Relaxed structures: Li3VO4

Biaxial strain was applied to Li3VO4 in the (001) plane. Positive strain is tensile. The atoms and the rest of the lattice relaxed, so that the only stress is the imposed one.

Li3VO4 (Pmn21), -0.75% biaxial strain in the (001) plane, relaxed in PBEsol (VASP):
{"group": "Pmn2_1", "cell": {"a": 6.247, "b": 5.383, "c": 4.956}, "sites": [["Li", "2a", 0, 0.8331, 0.5091], ["Li", "4b", 0.2482, 0.6678, 0.0083], ["O", "2a", 0, 0.1723, 0.6553], ["O", "2a", 0, 0.867, 0.1102], ["O", "4b", 0.226, 0.3202, 0.1118], ["V", "2a", 0, 0.1695, 0.001]]}

Li3VO4 (Pmn21), +0.75% biaxial strain in the (001) plane, relaxed in PBEsol (VASP):
{"group": "Pmn2_1", "cell": {"a": 6.341, "b": 5.464, "c": 4.886}, "sites": [["Li", "2a", 0, 0.8332, 0.5129], ["Li", "4b", 0.2467, 0.668, 0.0125], ["O", "2a", 0, 0.1727, 0.6506], ["O", "2a", 0, 0.8699, 0.1078], ["O", "4b", 0.224, 0.3194, 0.1092], ["V", "2a", 0, 0.1699, 0.0011]]}

Li3VO4 (Pmn21), +1.5% biaxial strain in the (001) plane, relaxed in PBEsol (VASP):
{"group": "Pmn2_1", "cell": {"a": 6.389, "b": 5.505, "c": 4.848}, "sites": [["Li", "2a", 0, 0.8331, 0.5148], ["Li", "4b", 0.246, 0.6683, 0.0147], ["O", "2a", 0, 0.1727, 0.6481], ["O", "2a", 0, 0.8713, 0.1066], ["O", "4b", 0.223, 0.319, 0.1079], ["V", "2a", 0, 0.17, 0.0013]]}

Li3VO4 (Pmn21), +1.5% biaxial strain in the (001) plane, other dimensions held, relaxed in PBEsol (VASP):
{"group": "Pmn2_1", "cell": {"a": 6.389, "b": 5.505, "c": 4.923}, "sites": [["Li", "2a", 0, 0.8348, 0.5125], ["Li", "4b", 0.2468, 0.6688, 0.0123], ["O", "2a", 0, 0.1731, 0.6527], ["O", "2a", 0, 0.8722, 0.1073], ["O", "4b", 0.2226, 0.3189, 0.1088], ["V", "2a", 0, 0.1703, 0.0011]]}
